Relaxed structures: LiH

Hydrostatic pressure was applied to LiH. The atoms and the lattice relaxed at each pressure.

LiH (Fm-3m), relaxed in r2SCAN+D3(BJ) (GPAW):
{"group": "Fm-3m", "cell": {"a": 3.967}, "sites": [["H", "4b", 0, 0, 0.5], ["Li", "4a", 0, 0, 0]]}

LiH (Fm-3m), relaxed in PBE (CP2K):
{"group": "Fm-3m", "cell": {"a": 4.034}, "sites": [["H", "4b", 0, 0, 0.5], ["Li", "4a", 0, 0, 0]]}

LiH (Fm-3m), at 5 GPa, relaxed in PBEsol (VASP):
{"group": "Fm-3m", "cell": {"a": 3.83}, "sites": [["H", "4b", 0, 0, 0.5], ["Li", "4a", 0, 0, 0]]}

LiH (Fm-3m), at 5 GPa, relaxed in LDA (Quantum ESPRESSO):
{"group": "Fm-3m", "cell": {"a": 3.778}, "sites": [["H", "4b", 0, 0, 0.5], ["Li", "4a", 0, 0, 0]]}

LiH (Fm-3m), at 5 GPa, relaxed in r2SCAN+D3(BJ) (GPAW):
{"group": "Fm-3m", "cell": {"a": 3.82}, "sites": [["H", "4b", 0, 0, 0.5], ["Li", "4a", 0, 0, 0]]}

LiH (Fm-3m), at 5 GPa, relaxed in PBE (CP2K):
{"group": "Fm-3m", "cell": {"a": 3.885}, "sites": [["H", "4b", 0, 0, 0.5], ["Li", "4a", 0, 0, 0]]}

LiH (Fm-3m), at 10 GPa, relaxed in PBEsol (VASP):
{"group": "Fm-3m", "cell": {"a": 3.728}, "sites": [["H", "4b", 0, 0, 0.5], ["Li", "4a", 0, 0, 0]]}

LiH (Fm-3m), at 10 GPa, relaxed in LDA (Quantum ESPRESSO):
{"group": "Fm-3m", "cell": {"a": 3.681}, "sites": [["H", "4b", 0, 0, 0.5], ["Li", "4a", 0, 0, 0]]}

LiH (Fm-3m), at 10 GPa, relaxed in r2SCAN+D3(BJ) (GPAW):
{"group": "Fm-3m", "cell": {"a": 3.72}, "sites": [["H", "4b", 0, 0, 0.5], ["Li", "4a", 0, 0, 0]]}

LiH (Fm-3m), at 10 GPa, relaxed in PBE (CP2K):
{"group": "Fm-3m", "cell": {"a": 3.777}, "sites": [["H", "4b", 0, 0, 0.5], ["Li", "4a", 0, 0, 0]]}

LiH (Fm-3m), at 20 GPa, relaxed in PBEsol (VASP):
{"group": "Fm-3m", "cell": {"a": 3.581}, "sites": [["H", "4b", 0, 0, 0.5], ["Li", "4a", 0, 0, 0]]}

LiH (Fm-3m), at 20 GPa, relaxed in LDA (Quantum ESPRESSO):
{"group": "Fm-3m", "cell": {"a": 3.54}, "sites": [["H", "4b", 0, 0, 0.5], ["Li", "4a", 0, 0, 0]]}

LiH (Fm-3m), at 20 GPa, relaxed in r2SCAN+D3(BJ) (GPAW):
{"group": "Fm-3m", "cell": {"a": 3.582}, "sites": [["H", "4b", 0, 0, 0.5], ["Li", "4a", 0, 0, 0]]}

LiH (Fm-3m), at 20 GPa, relaxed in PBE (CP2K):
{"group": "Fm-3m", "cell": {"a": 3.621}, "sites": [["H", "4b", 0, 0, 0.5], ["Li", "4a", 0, 0, 0]]}
